Relaxed structures: LaAgOS

Biaxial strain was applied to LaAgOS in the (0001) plane. Positive strain is tensile. The atoms and the rest of the lattice relaxed, so that the only stress is the imposed one.

LaAgOS (P3m1), -1.6% biaxial strain in the (0001) plane, relaxed in PBE (VASP):
{"group": "P3m1", "cell": {"a": 4.129, "c": 5.894}, "sites": [["Ag", "1a", 0, 0, 0.4465], ["La", "1c", "2/3", "1/3", 0.9381], ["O", "1a", 0, 0, 0.9387], ["S", "1c", "2/3", "1/3", 0.4373]]}

LaAgOS (P3m1), -0.8% biaxial strain in the (0001) plane, relaxed in PBE (VASP):
{"group": "P3m1", "cell": {"a": 4.163, "c": 5.878}, "sites": [["Ag", "1a", 0, 0, 0.4438], ["La", "1c", "2/3", "1/3", 0.939], ["O", "1a", 0, 0, 0.9392], ["S", "1c", "2/3", "1/3", 0.4386]]}

LaAgOS (P3m1), +0.8% biaxial strain in the (0001) plane, relaxed in PBE (VASP):
{"group": "P3m1", "cell": {"a": 4.23, "c": 5.848}, "sites": [["Ag", "1a", 0, 0, 0.442], ["La", "1c", "2/3", "1/3", 0.9396], ["O", "1a", 0, 0, 0.9395], ["S", "1c", "2/3", "1/3", 0.4395]]}

LaAgOS (P3m1), +1.6% biaxial strain in the (0001) plane, relaxed in PBE (VASP):
{"group": "P3m1", "cell": {"a": 4.263, "c": 5.833}, "sites": [["Ag", "1a", 0, 0, 0.4416], ["La", "1c", "2/3", "1/3", 0.9397], ["O", "1a", 0, 0, 0.9396], ["S", "1c", "2/3", "1/3", 0.4397]]}

LaAgOS (P3m1), +1.6% biaxial strain in the (0001) plane, other dimensions held, relaxed in PBE (VASP):
{"group": "P3m1", "cell": {"a": 4.263, "c": 5.863}, "sites": [["Ag", "1a", 0, 0, 0.4422], ["La", "1c", "2/3", "1/3", 0.9395], ["O", "1a", 0, 0, 0.9394], ["S", "1c", "2/3", "1/3", 0.4395]]}
